Relaxed structures: V3MnGa2C2

In V3MnGa2C2, one Mn atom in 4 was replaced by Ti, Cr or Ni. All runs used one cell of 32 atoms, in which the atoms and the lattice relaxed.

Ti substituting for Mn in V3MnGa2C2 (P3m1), 1 in 4, spin-polarized, relaxed in r2SCAN:
{"group": "P3m1", "cell": {"a": 5.848, "c": 12.785}, "sites": [["C", "1c", "2/3", "1/3", 0.083], ["C", "1c", "2/3", "1/3", 0.5825], ["C", "3d", 0.1663, 0.3325, 0.5817], ["C", "3d", 0.1668, 0.3335, 0.0802], ["Ga", "1a", 0, 0, 0.8323], ["Ga", "1b", "1/3", "2/3", 0.3304], ["Ga", "3d", 0.346, 0.173, 0.3339], ["Ga", "3d", 0.5, 0, 0.8318], ["Mn", "3d", 0.0011, 0.5005, 0.1674], ["Ti", "1a", 0, 0, 0.1735], ["V", "1a", 0, 0, 0.4939], ["V", "1b", "1/3", "2/3", 0.668], ["V", "1b", "1/3", "2/3", 0.9949], ["V", "3d", 0.3324, 0.1662, 0.6677], ["V", "3d", 0.3355, 0.1678, 0.996], ["V", "3d", 0.5001, 0.0001, 0.4969]]}

Ti substituting for Mn in V3MnGa2C2 (P3m1), 1 in 4, spin-polarized, relaxed in PBEsol:
{"group": "P3m1", "cell": {"a": 5.805, "c": 12.614}, "sites": [["C", "1c", "2/3", "1/3", 0.0867], ["C", "1c", "2/3", "1/3", 0.5817], ["C", "3d", 0.1658, 0.3316, 0.5809], ["C", "3d", 0.1683, 0.3365, 0.0845], ["Ga", "1a", 0, 0, 0.8339], ["Ga", "1b", "1/3", "2/3", 0.325], ["Ga", "3d", 0.0001, 0.5001, 0.8331], ["Ga", "3d", 0.3506, 0.1753, 0.3307], ["Mn", "3d", 0.5003, 0.0006, 0.1636], ["Ti", "1a", 0, 0, 0.1757], ["V", "1a", 0, 0, 0.4912], ["V", "1b", "1/3", "2/3", 0.6678], ["V", "1b", "1/3", "2/3", 0.9982], ["V", "3d", 0.0005, 0.5002, 0.496], ["V", "3d", 0.3324, 0.1662, 0.6678], ["V", "3d", 0.3339, 0.1669, 0.9983]]}

Cr substituting for Mn in V3MnGa2C2 (P3m1), 1 in 4, spin-polarized, relaxed in r2SCAN:
{"group": "P3m1", "cell": {"a": 5.851, "c": 12.725}, "sites": [["C", "1c", "2/3", "1/3", 0.0824], ["C", "1c", "2/3", "1/3", 0.5814], ["C", "3d", 0.1663, 0.3325, 0.083], ["C", "3d", 0.1668, 0.3336, 0.5816], ["Cr", "1a", 0, 0, 0.1656], ["Ga", "1a", 0, 0, 0.8327], ["Ga", "1b", "1/3", "2/3", 0.3313], ["Ga", "3d", 0.0003, 0.5002, 0.8329], ["Ga", "3d", 0.3328, 0.1664, 0.3312], ["Mn", "3d", 0.5001, 0.0001, 0.1681], ["V", "1a", 0, 0, 0.4963], ["V", "1b", "1/3", "2/3", 0.6679], ["V", "1b", "1/3", "2/3", 0.9969], ["V", "3d", 0, 0.5, 0.4955], ["V", "3d", 0.3335, 0.1667, 0.6678], ["V", "3d", 0.3346, 0.1673, 0.9969]]}

Cr substituting for Mn in V3MnGa2C2 (P3m1), 1 in 4, spin-polarized, relaxed in PBEsol:
{"group": "P3m1", "cell": {"a": 5.791, "c": 12.538}, "sites": [["C", "1c", "2/3", "1/3", 0.0891], ["C", "1c", "2/3", "1/3", 0.5806], ["C", "3d", 0.1665, 0.333, 0.5803], ["C", "3d", 0.1668, 0.3337, 0.089], ["Cr", "1a", 0, 0, 0.1667], ["Ga", "1a", 0, 0, 0.8344], ["Ga", "1b", "1/3", "2/3", 0.3259], ["Ga", "3d", 0.0004, 0.5002, 0.8341], ["Ga", "3d", 0.3385, 0.1692, 0.3262], ["Mn", "3d", 0.5004, 0.0007, 0.1652], ["V", "1a", 0, 0, 0.4929], ["V", "1b", "1/3", "2/3", 0.0003], ["V", "1b", "1/3", "2/3", 0.6674], ["V", "3d", 0.3332, 0.1666, 0.6677], ["V", "3d", 0.3338, 0.1669, 0], ["V", "3d", 0.5002, 0.0004, 0.4935]]}

Ni substituting for Mn in V3MnGa2C2 (P3m1), 1 in 4, spin-polarized, relaxed in r2SCAN:
{"group": "P3m1", "cell": {"a": 5.843, "c": 12.649}, "sites": [["C", "1c", "2/3", "1/3", 0.0847], ["C", "1c", "2/3", "1/3", 0.5806], ["C", "3d", 0.1669, 0.3339, 0.5807], ["C", "3d", 0.1689, 0.3378, 0.083], ["Ga", "1a", 0, 0, 0.8337], ["Ga", "1b", "1/3", "2/3", 0.3293], ["Ga", "3d", 0.327, 0.1635, 0.3283], ["Ga", "3d", 0.5006, 0.0012, 0.834], ["Mn", "3d", 0.501, 0.0021, 0.169], ["Ni", "1a", 0, 0, 0.1671], ["V", "1a", 0, 0, 0.4951], ["V", "1b", "1/3", "2/3", 0.6678], ["V", "1b", "1/3", "2/3", 0.9983], ["V", "3d", 0.3315, 0.1657, 0.0002], ["V", "3d", 0.3335, 0.1668, 0.6675], ["V", "3d", 0.5, 0.0001, 0.4935]]}

Ni substituting for Mn in V3MnGa2C2 (P3m1), 1 in 4, spin-polarized, relaxed in PBEsol:
{"group": "P3m1", "cell": {"a": 5.802, "c": 12.487}, "sites": [["C", "1c", "2/3", "1/3", 0.0924], ["C", "1c", "2/3", "1/3", 0.58], ["C", "3d", 0.1668, 0.3336, 0.58], ["C", "3d", 0.167, 0.3341, 0.0909], ["Ga", "1a", 0, 0, 0.8344], ["Ga", "1b", "1/3", "2/3", 0.3244], ["Ga", "3d", 0.3321, 0.166, 0.3248], ["Ga", "3d", 0.501, 0.0021, 0.8349], ["Mn", "3d", 0.0046, 0.5023, 0.1618], ["Ni", "1a", 0, 0, 0.1709], ["V", "1a", 0, 0, 0.493], ["V", "1b", "1/3", "2/3", 0.6679], ["V", "1b", "1/3", "2/3", 0.9985], ["V", "3d", 0.0002, 0.5001, 0.4928], ["V", "3d", 0.3306, 0.1653, 0.0019], ["V", "3d", 0.3333, 0.1666, 0.6674]]}
